Relaxed structures: InGa3P3As

In InGa3P3As, one Ga atom in 12 (next to 1 As and 3 P) was replaced by B, Ge or Sn. All runs used one cell of 32 atoms, in which the atoms and the lattice relaxed.

InGa3P3As (Amm2), relaxed in r2SCAN+rVV10:
{"group": "Amm2", "cell": {"a": 3.953, "b": 7.93, "c": 11.22}, "sites": [["As", "2a", 0, 0, 0.6252], ["Ga", "2b", 0.5, 0, 0.4952], ["Ga", "4d", 0, 0.2451, 0.2521], ["In", "2b", 0.5, 0, 0.9996], ["P", "2a", 0, 0, 0.1358], ["P", "4e", 0.5, 0.2401, 0.37]]}

B substituting for Ga (next to 1 As and 3 P) in InGa3P3As (Amm2), 1 in 12, relaxed in r2SCAN:
32
Lattice="0 -7.8764 -0.0038 7.8389 3.9409 5.5849 -7.8389 3.9409 5.5849" pbc="T T T"
P -1.956 -2.043 1.441
P 1.956 -2.043 1.441
Ga 0 -5.873 2.736
Ga 0 -2.008 2.765
P -3.872 -3.927 4.091
P 0 -3.947 4.055
P 3.872 -3.927 4.091
As -3.878 -0.014 4.217
As 0 0.003 4.182
As 3.878 -0.014 4.217
In -5.915 -3.969 5.516
In 5.915 -3.969 5.516
Ga -5.909 0.042 5.576
Ga 5.909 0.042 5.576
Ga -1.91 -0.033 5.704
Ga 1.91 -0.033 5.704
In -1.913 3.985 5.656
In 1.913 3.985 5.656
P -5.876 -1.89 6.961
P 5.876 -1.89 6.961
P -1.968 1.895 7.049
P 1.968 1.895 7.049
P -1.73 -1.89 7.211
P 1.73 -1.89 7.211
B 0 -1.883 8.338
Ga 0 1.918 8.345
Ga -3.892 -1.929 8.364
Ga 3.892 -1.929 8.364
Ga -3.934 1.936 8.36
Ga 3.934 1.936 8.36
P 0 -0.208 9.486
As 0 4.132 9.613

B substituting for Ga (next to 1 As and 3 P) in InGa3P3As (Amm2), 1 in 12, relaxed in PBEsol:
32
Lattice="0 -7.8537 -0.0045 7.8147 3.93 5.5646 -7.8147 3.93 5.5646" pbc="T T T"
P -1.949 -2.035 1.435
P 1.949 -2.035 1.435
Ga 0 -5.857 2.721
Ga 0 -2 2.755
P 0 -3.936 4.041
P -3.857 -3.916 4.078
P 3.857 -3.916 4.078
As -3.862 -0.014 4.203
As 0 0.004 4.167
As 3.862 -0.014 4.203
In -5.899 -3.958 5.491
In 5.899 -3.958 5.491
Ga -5.895 0.046 5.551
Ga 5.895 0.046 5.551
In -1.905 3.978 5.64
In 1.905 3.978 5.64
Ga -1.902 -0.036 5.69
Ga 1.902 -0.036 5.69
P -5.858 -1.884 6.928
P 5.858 -1.884 6.928
P -1.963 1.892 7.023
P 1.963 1.892 7.023
P -1.717 -1.885 7.195
P 1.717 -1.885 7.195
Ga -3.881 -1.924 8.33
B 0 -1.885 8.31
Ga 3.881 -1.924 8.33
Ga -3.923 1.933 8.33
Ga 0 1.914 8.316
Ga 3.923 1.933 8.33
P 0 -0.215 9.444
As 0 4.131 9.566

B substituting for Ga (next to 1 As and 3 P) in InGa3P3As (Amm2), 1 in 12, relaxed in r2SCAN+rVV10:
32
Lattice="0 -7.8513 -0.0047 7.813 3.929 5.5681 -7.813 3.929 5.5681" pbc="T T T"
P -1.949 -2.036 1.437
P 1.949 -2.036 1.437
Ga 0 -5.856 2.726
Ga 0 -2 2.757
P 0 -3.935 4.042
P -3.859 -3.915 4.077
P 3.859 -3.915 4.077
As -3.864 -0.013 4.204
As 0 0.003 4.17
As 3.864 -0.013 4.204
In -5.896 -3.955 5.498
In 5.896 -3.955 5.498
Ga -5.891 0.044 5.557
Ga 5.891 0.044 5.557
In -1.907 3.974 5.64
In 1.907 3.974 5.64
Ga -1.904 -0.033 5.687
Ga 1.904 -0.033 5.687
P -5.856 -1.882 6.938
P 5.856 -1.882 6.938
P -1.961 1.889 7.028
P 1.961 1.889 7.028
P -1.725 -1.883 7.19
P 1.725 -1.883 7.19
Ga -3.88 -1.923 8.336
B 0 -1.879 8.313
Ga 3.88 -1.923 8.336
Ga -3.921 1.932 8.335
Ga 0 1.915 8.322
Ga 3.921 1.932 8.335
P 0 -0.206 9.456
As 0 4.12 9.582

B substituting for Ga (next to 1 As and 3 P) in InGa3P3As (Amm2), 1 in 12, relaxed in HSE06:
32
Lattice="0 -7.8798 -0.0041 7.8506 3.9428 5.5939 -7.8506 3.9428 5.5939" pbc="T T T"
P -1.959 -2.041 1.441
P 1.959 -2.041 1.441
Ga 0 -5.874 2.737
Ga 0 -2.008 2.769
P -3.877 -3.929 4.105
P 0 -3.948 4.068
P 3.877 -3.929 4.105
As -3.881 -0.014 4.224
As 0 0.004 4.188
As 3.881 -0.014 4.224
In -5.924 -3.973 5.522
In 5.924 -3.973 5.522
Ga -5.919 0.044 5.581
Ga 5.919 0.044 5.581
Ga -1.91 -0.034 5.715
Ga 1.91 -0.034 5.715
In -1.914 3.987 5.667
In 1.914 3.987 5.667
P -5.885 -1.893 6.967
P 5.885 -1.893 6.967
P -1.97 1.899 7.059
P 1.97 1.899 7.059
P -1.727 -1.893 7.226
P 1.727 -1.893 7.226
Ga -3.897 -1.929 8.377
B 0 -1.889 8.353
Ga 3.897 -1.929 8.377
Ga -3.94 1.937 8.374
Ga 0 1.921 8.359
Ga 3.94 1.937 8.374
P 0 -0.213 9.503
As 0 4.144 9.621

Ge substituting for Ga (next to 1 As and 3 P) in InGa3P3As (Amm2), 1 in 12, relaxed in r2SCAN:
32
Lattice="0 -7.9996 0.0145 7.9579 3.9895 5.6206 -7.9579 3.9895 5.6206" pbc="T T T"
P -1.994 -5.934 1.482
P 1.994 -5.934 1.482
P -1.987 -2.089 1.459
P 1.987 -2.089 1.459
Ga 0 -5.964 2.796
Ga 0 -2.046 2.79
P -3.974 -3.997 4.11
P 0 -4.003 4.104
P 3.974 -3.997 4.11
As -3.986 -0.008 4.217
As 0 -0.004 4.21
As 3.986 -0.008 4.217
In -5.959 3.983 5.627
In -1.982 3.994 5.628
In 1.982 3.994 5.628
In 5.959 3.983 5.627
Ga -5.958 -0.032 5.696
Ga -1.987 0.008 5.666
Ga 1.987 0.008 5.666
Ga 5.958 -0.032 5.696
P -2.003 -1.906 7.084
P 2.003 -1.906 7.084
P -1.994 1.913 7.081
P 1.994 1.913 7.081
Ga -3.984 -1.973 8.435
Ge 0 -1.978 8.449
Ga 3.984 -1.973 8.435
Ga -3.982 1.946 8.412
Ga 0 1.933 8.388
Ga 3.982 1.946 8.412
P 0 0.015 9.722
As 0 3.906 9.867

Ge substituting for Ga (next to 1 As and 3 P) in InGa3P3As (Amm2), 1 in 12, relaxed in PBEsol:
32
Lattice="0 -7.9786 0.0116 7.9349 3.981 5.6038 -7.9349 3.981 5.6038" pbc="T T T"
P -1.987 -5.917 1.471
P 1.987 -5.917 1.471
P -1.981 -2.08 1.453
P 1.981 -2.08 1.453
Ga 0 -5.95 2.783
Ga 0 -2.039 2.779
P -3.961 -3.986 4.096
P 0 -3.992 4.089
P 3.961 -3.986 4.096
As -3.971 -0.009 4.205
As 0 -0.004 4.194
As 3.971 -0.009 4.205
In -5.941 3.975 5.61
In -1.975 3.986 5.612
In 1.975 3.986 5.612
In 5.941 3.975 5.61
Ga -5.939 -0.026 5.678
Ga -1.977 0.01 5.651
Ga 1.977 0.01 5.651
Ga 5.939 -0.026 5.678
P -1.995 -1.902 7.063
P 1.995 -1.902 7.063
P -1.99 1.911 7.059
P 1.99 1.911 7.059
Ga -3.974 -1.968 8.408
Ge 0 -1.972 8.421
Ga 3.974 -1.968 8.408
Ga -3.972 1.945 8.385
Ga 0 1.934 8.357
Ga 3.972 1.945 8.385
P 0 0.017 9.691
As 0 3.907 9.832

Ge substituting for Ga (next to 1 As and 3 P) in InGa3P3As (Amm2), 1 in 12, relaxed in r2SCAN+rVV10:
32
Lattice="0 -7.9753 0.0145 7.9308 3.9774 5.5992 -7.9308 3.9774 5.5992" pbc="T T T"
P -1.987 -5.915 1.476
P 1.987 -5.915 1.476
P -1.98 -2.084 1.453
P 1.98 -2.084 1.453
Ga 0 -5.947 2.785
Ga 0 -2.04 2.779
P -3.96 -3.984 4.095
P 0 -3.991 4.088
P 3.96 -3.984 4.095
As -3.972 -0.008 4.2
As 0 -0.004 4.192
As 3.972 -0.008 4.2
Ga -1.979 0.008 5.643
Ga 1.979 0.008 5.643
In -5.939 3.97 5.607
In -1.974 3.983 5.61
In 1.974 3.983 5.61
In 5.939 3.97 5.607
Ga -5.938 -0.033 5.672
Ga 5.938 -0.033 5.672
P -1.995 -1.898 7.06
P 1.995 -1.898 7.06
P -1.988 1.907 7.054
P 1.988 1.907 7.054
Ga -3.97 -1.968 8.404
Ge 0 -1.972 8.42
Ga 3.97 -1.968 8.404
Ga -3.969 1.941 8.38
Ga 0 1.928 8.354
Ga 3.969 1.941 8.38
P 0 0.015 9.684
As 0 3.894 9.826

Ge substituting for Ga (next to 1 As and 3 P) in InGa3P3As (Amm2), 1 in 12, relaxed in HSE06:
32
Lattice="0 -7.9954 0.0236 7.9616 3.9811 5.636 -7.9616 3.9811 5.636" pbc="T T T"
P -1.998 -5.942 1.496
P 1.998 -5.942 1.496
P -1.988 -2.085 1.465
P 1.988 -2.085 1.465
Ga 0 -5.966 2.813
Ga 0 -2.047 2.802
P -3.978 -3.997 4.132
P 0 -4.003 4.128
P 3.978 -3.997 4.132
As -3.991 -0.009 4.235
As 0 -0.006 4.226
As 3.991 -0.009 4.235
In -5.965 3.972 5.638
In 5.965 3.972 5.638
In -1.985 -4.006 5.663
In 1.985 -4.006 5.663
Ga -5.96 -0.048 5.725
Ga -1.99 0.007 5.685
Ga 1.99 0.007 5.685
Ga 5.96 -0.048 5.725
P -2.003 -1.908 7.101
P 2.003 -1.908 7.101
P -1.995 1.915 7.102
P 1.995 1.915 7.102
Ga -3.984 1.939 8.44
Ga 0 1.919 8.417
Ga 3.984 1.939 8.44
Ga -3.979 -1.982 8.465
Ge 0 -2.002 8.474
Ga 3.979 -1.982 8.465
P 0 -0.004 9.755
As 0 3.882 9.915

Sn substituting for Ga (next to 1 As and 3 P) in InGa3P3As (Amm2), 1 in 12, relaxed in r2SCAN:
32
Lattice="0 -8.0315 0.0231 7.9978 3.9994 5.6492 -7.9978 3.9994 5.6492" pbc="T T T"
P -2.005 -5.955 1.529
P 2.005 -5.955 1.529
P -2 -2.099 1.482
P 2 -2.099 1.482
Ga 0 -5.988 2.828
Ga 0 -2.057 2.811
P -4.02 -4.021 4.126
P 0 -4.018 4.134
P 4.02 -4.021 4.126
As -4.027 -0.003 4.231
As 0 -0.004 4.232
As 4.027 -0.003 4.231
In -2.013 -4.048 5.642
In 2.013 -4.048 5.642
Ga -2.016 0.025 5.664
Ga 2.016 0.025 5.664
In -5.969 4.005 5.692
In 5.969 4.005 5.692
Ga -5.966 -0.052 5.766
Ga 5.966 -0.052 5.766
P -2.118 -1.915 7.03
P 2.118 -1.915 7.03
P -2.004 1.916 7.114
P 2.004 1.916 7.114
Ga 0 1.929 8.425
Ga -4.008 -1.989 8.483
Sn 0 -2.03 8.492
Ga 4.008 -1.989 8.483
Ga -3.996 1.944 8.46
Ga 3.996 1.944 8.46
P 0 0.089 9.863
As 0 3.817 10.015

Sn substituting for Ga (next to 1 As and 3 P) in InGa3P3As (Amm2), 1 in 12, relaxed in PBEsol:
32
Lattice="0 -7.9993 0.0098 7.9843 3.9927 5.6378 -7.9843 3.9927 5.6378" pbc="T T T"
P -1.997 -5.926 1.508
P 1.997 -5.926 1.508
P -1.996 -2.085 1.477
P 1.996 -2.085 1.477
Ga -3.975 -5.963 2.817
Ga 0 -5.96 2.807
Ga 3.975 -5.963 2.817
Ga 0 -2.041 2.797
P -4.011 -4.001 4.108
P 0 -3.998 4.115
P 4.011 -4.001 4.108
As -4.013 -0.002 4.22
As 0 0 4.22
As 4.013 -0.002 4.22
In -2.008 -4.027 5.617
In 2.008 -4.027 5.617
Ga -2.007 0.034 5.649
Ga 2.007 0.034 5.649
Ga -5.95 -0.029 5.744
Ga 5.95 -0.029 5.744
In -5.955 3.999 5.681
In 5.955 3.999 5.681
P -2.114 -1.907 7.012
P 2.114 -1.907 7.012
P -2.004 1.917 7.097
P 2.004 1.917 7.097
Ga 0 1.941 8.392
Ga -3.991 1.951 8.434
Ga 3.991 1.951 8.434
Sn 0 -2.003 8.453
P 0 0.099 9.837
As 0 3.835 9.983

Sn substituting for Ga (next to 1 As and 3 P) in InGa3P3As (Amm2), 1 in 12, relaxed in r2SCAN+rVV10:
32
Lattice="0 -8.0061 0.0254 7.9697 3.9851 5.6261 -7.9697 3.9851 5.6261" pbc="T T T"
P -1.999 -5.937 1.526
P 1.999 -5.937 1.526
P -1.993 -2.094 1.476
P 1.993 -2.094 1.476
Ga 0 -5.971 2.818
Ga 0 -2.051 2.8
P -4.006 -4.009 4.111
P 0 -4.006 4.118
P 4.006 -4.009 4.111
As -4.013 -0.004 4.213
As 0 -0.004 4.214
As 4.013 -0.004 4.213
In -2.006 -4.036 5.624
In 2.006 -4.036 5.624
Ga -2.008 0.025 5.64
Ga 2.008 0.025 5.64
Ga -5.944 -0.056 5.744
Ga 5.944 -0.056 5.744
In -5.948 3.989 5.67
In 5.948 3.989 5.67
P -2.109 -1.908 7.003
P 2.109 -1.908 7.003
P -1.998 1.909 7.086
P 1.998 1.909 7.086
Ga -3.982 1.936 8.426
Ga 0 1.919 8.388
Ga 3.982 1.936 8.426
Ga -3.993 -1.987 8.451
Sn 0 -2.029 8.462
Ga 3.993 -1.987 8.451
P 0 0.087 9.825
As 0 3.798 9.976
